Relaxed structures: GeSe

One point defect at a time was put into GeSe: Se-on-Ge antisite; O interstitial. The perfect cell has 32 atoms. Its lattice was held, and the atoms relaxed.

A neutral Se-on-Ge antisite in GeSe (R3m), 32-atom cell, relaxed in PBE (Quantum ESPRESSO):
{"group": "R3m", "cell": {"a": 15.893, "c": 10.388}, "sites": [["Ge", "9b", 0.0042, 0.5021, 0.0015], ["Ge", "9b", 0.083, 0.1661, 0.673], ["Ge", "9b", 0.1665, 0.0832, 0.3385], ["Ge", "18c", 0.0011, 0.2515, 0.0092], ["Se", "3a", 0, 0, 0.4713], ["Se", "3a", 0, 0, 0.9923], ["Se", "9b", 0.0006, 0.5003, 0.4732], ["Se", "9b", 0.0904, 0.1807, 0.1526], ["Se", "9b", 0.1645, 0.0823, 0.8052], ["Se", "18c", 0.0022, 0.2504, 0.4689]]}

A neutral O interstitial in GeSe (R3m), 32-atom cell, relaxed in PBE (Quantum ESPRESSO):
33
Lattice="7.9467 4.588 3.4627 7.9467 -4.588 -3.4627 0 9.1761 -3.4627" pbc="T T T"
Ge 7.926 4.622 -6.806
Ge 7.85 2.141 -3.559
Ge 9.839 5.518 -3.571
Ge 5.867 5.696 -3.58
Ge 13.738 5.858 -3.524
Ge 9.865 -1.084 -3.401
Ge 11.773 2.332 -3.379
Ge 5.893 -1.18 -3.337
Ge 3.99 9.207 -3.281
Ge 8.083 9.331 -3.335
Ge 3.957 2.233 -3.22
Se 7.863 4.309 -2.357
Se 3.97 4.602 -2.085
Se 11.872 4.614 -2.091
Se 7.933 -2.225 -2
Se 5.995 1.178 -1.984
Se 9.888 1.192 -1.962
Se 13.874 8.042 -2.01
Se 10.021 8.241 -2.012
Se 2.007 8.12 -1.938
Se 6.248 7.857 -1.816
Se 2.394 1.096 -1.416
O 8.803 5.986 -0.27
Ge 9.988 10.151 -0.117
Ge 9.553 4.222 -0.039
Ge 11.843 0.206 0.101
Ge 5.926 3.348 0.059
Ge 7.435 7.011 0.141
Se 7.924 2.462 1.441
Se 8.049 9.017 1.381
Se 11.963 2.356 1.525
Se 5.871 5.749 1.52
Se 4.042 2.318 1.564
